Magnetic moments of Dy17La2Cr4 (I-42m)

The starting structure is that of Mg17Ce2Ru4 (I-42m), with Mg replaced by Dy, Ru replaced by Cr, and Ce replaced by La.

VASP relaxed the atoms and the lattice in PBE, with PBE PAW potentials (Cr_pv, La, Dy_3), a 520 eV cutoff, Gaussian smearing of 0.1 eV and 4×4×4 k-points along the computed cell's own vectors. The spins are collinear and spin–orbit coupling is left out, so no moment has an orbital part. An atom's moment is the part within a sphere round it, so the atoms' moments needn't add up to the cell's. In a test, such moments on V to Ni lay typically 0.2 to 0.4 μB from measured ordered moments. In a test, a search of spin orders like the one below ended with antiparallel spins for three in four known antiferromagnets, and with parallel ones for seven in eight ferromagnets.

Computing times, on virtual CPUs of a shared server
Method | k-points | Work | Runs | Total CPU time
PBE (VASP) | 4×4×4 | 1 cell of 23 atoms, relaxed | 14 | 44 h
A total includes any relaxation, mostly from another method's geometry, and further runs for band edges, spin states, other properties or references, whose cells and meshes can differ.

The 4f electrons of Dy are frozen in the core, as in Dy³⁺, so no computed moment includes theirs. By Hund's rules the free ion has 10 μB, from spin and orbit together, and a crystal's field can lower that. The PBE formation energy is against the pure elements, each relaxed by the same method, and has no fitted corrections. In a test on known compounds, such values lay typically 0.05 eV per atom from measured enthalpies, and over 0.18 in one case of ten.

Net spin moment of the 23-atom cell, without the 4f electrons of Dy: PBE gives 6.44 μB
Formation energy: PBE gives 0.249 eV/atom
Volume: PBE gives 29.63 Å³ per atom

In PBE the state given has parallel spins, and no gap or one of under 0.1 eV. Its spins started with sizes of 3 μB on Cr. The crystal was first relaxed from a start with parallel spins, and two other patterns of signs were then tried at that geometry. The first state is the one given. The nearest other had antiparallel spins that don't cancel, with a net moment of 3.25 μB for this cell, and lay 34 meV per atom of Cr above it. An order that wasn't tried may lie lower. The relaxation kept the symmetry of the atoms and their starting spins. Any distortions of under 0.02 Å were then averaged out.

As the formation energy is positive, the crystal is unstable against its elements in this method.

The crystal is tetragonal (I-42m). Its 23-atom cell in fractional coordinates:
a, b, c = 9.602, 9.602, 9.602 Å; α, β, γ = 109.35°, 109.35°, 109.71°
Cr 0.1436 0.1436 0.6302
Cr 0.5134 0.5134 0.3698
Cr 0.4866 0.8564 0
Cr 0.8564 0.4866 0
La 0.7009 0.7009 0
La 0.2991 0.2991 0
Dy 0 0 0
Dy 0.7603 0.5 0.2603
Dy 0.2397 0.5 0.7397
Dy 0.5 0.2397 0.7397
Dy 0.5 0.7603 0.2603
Dy 0.277 0.277 0.4146
Dy 0.8624 0.8624 0.5854
Dy 0.1376 0.723 0
Dy 0.723 0.1376 0
Dy 0.12 0.8708 0.3585
Dy 0.5123 0.7615 0.6415
Dy 0.4877 0.1292 0.2493
Dy 0.88 0.2385 0.7507
Dy 0.2385 0.88 0.7507
Dy 0.1292 0.4877 0.2493
Dy 0.8708 0.12 0.3585
Dy 0.7615 0.5123 0.6415

Spin moments in μB, without the 4f electrons of Dy, in the same order of atoms:
PBE: 2.52 2.52 2.52 2.52 −0.06 −0.06 −0.02 −0.15 −0.15 −0.15 −0.15 −0.21 −0.21 −0.21 −0.21 −0.18 −0.18 −0.18 −0.18 −0.18 −0.18 −0.18 −0.18